HfNbN2 (C2)

This crystal was derived from HfNbN2 (C2/m; itself made from HfN by substitution) by rearranging the Nb and Hf atoms into a pattern of space group C2.

How was it computed?
The geometry is from r2SCAN (VASP, 520 eV cutoff) under symmetry constraints. Values from PBEsol (VASP) and the machine-learned potential PET-MAD-S 1.6 follow a separate relaxation.

Computing times, on virtual CPUs of a shared Intel Xeon server
Method | k-points | One run
r2SCAN (VASP) | 7×6×6 | not given
r2SCAN (GPAW) | 7×6×6 | 21 min on 8 CPUs
PBEsol (VASP) | 7×6×6 | not given
rSCAN (VASP) | 7×6×6 | not given
PET-MAD-S 1.6 | n/a | under 1 s on 1 CPU
One run is the wall time to compute the 16-atom cell from scratch, at fixed geometry with those k-points, plus any analysis of its bands, orbitals and charges, which differs between methods.

The density of states is a broadened average over interpolated bands, and can be 20% or more from the value at the Fermi level itself.

Where are the atoms?
data_HfNbN2
_symmetry_space_group_name_H-M 'C2'
_symmetry_Int_Tables_number 5
_cell_length_a 10.887
_cell_length_b 6.408
_cell_length_c 5.446
_cell_angle_alpha 90
_cell_angle_beta 109.71
_cell_angle_gamma 90
loop_
_atom_site_label
_atom_site_fract_x
_atom_site_fract_y
_atom_site_fract_z
N1 0.122 0.3838 0.7483
N2 0.1256 0.6192 0.2508
N3 0.1276 0.1422 0.2654
N4 0.3729 0.3583 0.2529
Nb1 0.2679 0.6137 0.0189
Nb2 0 0.8905 0
Nb3 0 0.118 0.5
Hf1 0.2564 0.3784 0.5248
Hf2 0 0.6303 0.5
Hf3 0 0.3699 0

What does the calculation predict?
Formation energy (eV/atom): r2SCAN gives −1.623, PBEsol gives −1.624, PET-MAD-S 1.6 gives −1.568
Volume per atom (Å³): r2SCAN gives 11.18, PBEsol gives 10.94, PET-MAD-S 1.6 gives 11.27
Density of states within 0.4 eV of E_F (states/eV per atom): r2SCAN gives 0.32, PBEsol gives 0.34

It has no band gap in r2SCAN, and the states at the Fermi level are mainly Nb d.

What is known of its stability?
At 0 K, PET-MAD-S 1.6 finds it unstable against strain. In r2SCAN another ordering, of space group P-1, lies 33 meV/atom lower.